Relaxed structures: CuInTe2

In CuInTe2, a fraction x of the Cu atoms was replaced by Ag. Every composition used one cell of 16 atoms with 4 of these sites, and the atoms and the lattice relaxed.

Cu3AgIn4Te8 (R3m), relaxed in PBEsol (VASP):
{"group": "R3m", "cell": {"a": 8.812, "c": 21.634}, "sites": [["Ag", "3a", 0, 0, 0.991], ["Cu", "9b", 0.1686, 0.3373, 0.3334], ["In", "3a", 0, 0, 0.517], ["In", "9b", 0.1675, 0.3349, 0.8499], ["Te", "3a", 0, 0, 0.1224], ["Te", "3a", 0, 0, 0.6446], ["Te", "9b", 0.1669, 0.3337, 0.4551], ["Te", "9b", 0.1752, 0.3505, 0.9764]]}

CuAgIn2Te4 (Pm), relaxed in r2SCAN (VASP):
{"group": "Pm", "cell": {"a": 7.764, "b": 4.48, "c": 7.849, "beta": 109.84}, "sites": [["Ag", "1a", 0.976, 0, 0.9832], ["Cu", "1b", 0.0036, 0.5, 0.5034], ["In", "1a", 0.5509, 0, 0.5165], ["In", "1b", 0.5502, 0.5, 0.0203], ["Te", "1a", 0.3762, 0, 0.1271], ["Te", "1a", 0.9265, 0, 0.6235], ["Te", "1b", 0.3732, 0.5, 0.6271], ["Te", "1b", 0.9223, 0.5, 0.1586]]}

CuAgIn2Te4 (Pm), relaxed in PBEsol (VASP):
{"group": "Pm", "cell": {"a": 7.695, "b": 4.435, "c": 7.769, "beta": 109.82}, "sites": [["Ag", "1b", 0.9809, 0.5, 0.986], ["Cu", "1a", 0.0035, 0, 0.5035], ["In", "1a", 0.549, 0, 0.0184], ["In", "1b", 0.5497, 0.5, 0.5164], ["Te", "1a", 0.3681, 0, 0.6248], ["Te", "1a", 0.9255, 0, 0.159], ["Te", "1b", 0.3725, 0.5, 0.1256], ["Te", "1b", 0.9296, 0.5, 0.6259]]}

CuAg3In4Te8 (R3m), relaxed in PBEsol (VASP):
{"group": "R3m", "cell": {"a": 9.027, "c": 21.838}, "sites": [["Ag", "9b", 0.1695, 0.339, 0.3373], ["Cu", "3a", 0, 0, 0.9984], ["In", "3a", 0, 0, 0.484], ["In", "9b", 0.1668, 0.3337, 0.8172], ["Te", "3a", 0, 0, 0.3597], ["Te", "3a", 0, 0, 0.8769], ["Te", "9b", 0.1668, 0.3337, 0.2076], ["Te", "9b", 0.1752, 0.3504, 0.6918]]}

AgInTe2 (R3m), relaxed in r2SCAN (VASP):
{"group": "R3m", "cell": {"a": 4.617, "c": 22.261}, "sites": [["Ag", "3a", 0, 0, 0.9969], ["In", "3a", 0, 0, 0.5161], ["Te", "3a", 0, 0, 0.1284], ["Te", "3a", 0, 0, 0.6384]]}
